Relaxed structures: Pt2PdAl

In Pt2PdAl, one Pt atom in 16 was replaced by Co or Ir. All runs used one cell of 32 atoms, in which the atoms and the lattice relaxed.

Pt2PdAl (P4/mbm), relaxed in PBEsol:
{"group": "P4/mbm", "cell": {"a": 5.334, "c": 4.097}, "sites": [["Al", "2c", 0, 0.5, 0.5], ["Pd", "2b", 0, 0, 0.5], ["Pt", "4g", 0.193, 0.307, 0]]}

Pt2PdAl (P4/mbm), relaxed in HSEsol:
{"group": "P4/mbm", "cell": {"a": 5.312, "c": 4.076}, "sites": [["Al", "2c", 0, 0.5, 0.5], ["Pd", "2b", 0, 0, 0.5], ["Pt", "4g", 0.191, 0.309, 0]]}

Co substituting for Pt in Pt2PdAl (P4/mbm), 1 in 16, spin-polarized, relaxed in PBEsol:
{"group": "Fmm2", "cell": {"a": 8.198, "b": 15.013, "c": 15.017}, "sites": [["Al", "8b", 0.25, 0.25, 0.2504], ["Al", "8b", 0.25, 0.25, 0.4992], ["Al", "8d", 0.2446, 0, 0.9998], ["Al", "8d", 0.2482, 0, 0.2494], ["Co", "4a", 0, 0, 0.9007], ["Pd", "16e", 0.2487, 0.1216, 0.8759], ["Pd", "16e", 0.2498, 0.1252, 0.6251], ["Pt", "4a", 0, 0, 0.0977], ["Pt", "4a", 0, 0, 0.4052], ["Pt", "4a", 0, 0, 0.5948], ["Pt", "8c", 0, 0.0938, 0.7512], ["Pt", "8c", 0, 0.0972, 0.2513], ["Pt", "8c", 0, 0.1489, 0.9976], ["Pt", "8c", 0, 0.1546, 0.5], ["Pt", "8c", 0, 0.2482, 0.8465], ["Pt", "8c", 0, 0.2493, 0.1535]]}

Ir substituting for Pt in Pt2PdAl (P4/mbm), 1 in 16, relaxed in PBEsol:
{"group": "Fmm2", "cell": {"a": 8.28, "b": 15.074, "c": 14.918}, "sites": [["Al", "8b", 0.25, 0.25, 0.2512], ["Al", "8b", 0.25, 0.25, 0.4997], ["Al", "8d", 0.2488, 0, 0.0013], ["Al", "8d", 0.2493, 0, 0.2494], ["Ir", "4a", 0, 0, 0.6567], ["Pd", "16e", 0.2493, 0.1252, 0.1249], ["Pd", "16e", 0.2497, 0.1248, 0.3751], ["Pt", "4a", 0, 0, 0.155], ["Pt", "4a", 0, 0, 0.3449], ["Pt", "4a", 0, 0, 0.8438], ["Pt", "8c", 0, 0.0938, 0.502], ["Pt", "8c", 0, 0.0953, 0.9996], ["Pt", "8c", 0, 0.1537, 0.7482], ["Pt", "8c", 0, 0.1551, 0.2494], ["Pt", "8c", 0, 0.2496, 0.5944], ["Pt", "8c", 0, 0.2498, 0.4046]]}

Ir substituting for Pt in Pt2PdAl (P4/mbm), 1 in 16, relaxed in HSE06:
{"group": "Fmm2", "cell": {"a": 8.293, "b": 15.19, "c": 14.904}, "sites": [["Al", "8b", 0.25, 0.25, 0.2514], ["Al", "8b", 0.25, 0.25, 0.4994], ["Al", "8d", 0.2484, 0, 0.0015], ["Al", "8d", 0.2499, 0, 0.2494], ["Ir", "4a", 0, 0, 0.658], ["Pd", "16e", 0.2488, 0.1253, 0.1248], ["Pd", "16e", 0.2493, 0.1248, 0.3751], ["Pt", "4a", 0, 0, 0.157], ["Pt", "4a", 0, 0, 0.3437], ["Pt", "4a", 0, 0, 0.8429], ["Pt", "8c", 0, 0.0927, 0.5031], ["Pt", "8c", 0, 0.0946, 0.0001], ["Pt", "8c", 0, 0.1537, 0.7475], ["Pt", "8c", 0, 0.1563, 0.2487], ["Pt", "8c", 0, 0.2491, 0.5931], ["Pt", "8c", 0, 0.2499, 0.9052]]}

Ir substituting for Pt in Pt2PdAl (P4/mbm), 1 in 16, relaxed in HSEsol:
{"group": "Fmm2", "cell": {"a": 8.242, "b": 15.085, "c": 14.764}, "sites": [["Al", "8b", 0.25, 0.25, 0.0006], ["Al", "8b", 0.25, 0.25, 0.2486], ["Al", "8d", 0.2484, 0, 0.9986], ["Al", "8d", 0.2498, 0, 0.2505], ["Ir", "4a", 0, 0, 0.3426], ["Pd", "16e", 0.2489, 0.1254, 0.8752], ["Pd", "16e", 0.2494, 0.1248, 0.6249], ["Pt", "4a", 0, 0, 0.1565], ["Pt", "4a", 0, 0, 0.6563], ["Pt", "4a", 0, 0, 0.8432], ["Pt", "8c", 0, 0.0932, 0.4973], ["Pt", "8c", 0, 0.0951, 0.9997], ["Pt", "8c", 0, 0.1533, 0.2524], ["Pt", "8c", 0, 0.1558, 0.7513], ["Pt", "8c", 0, 0.249, 0.4065], ["Pt", "8c", 0, 0.2499, 0.0951]]}
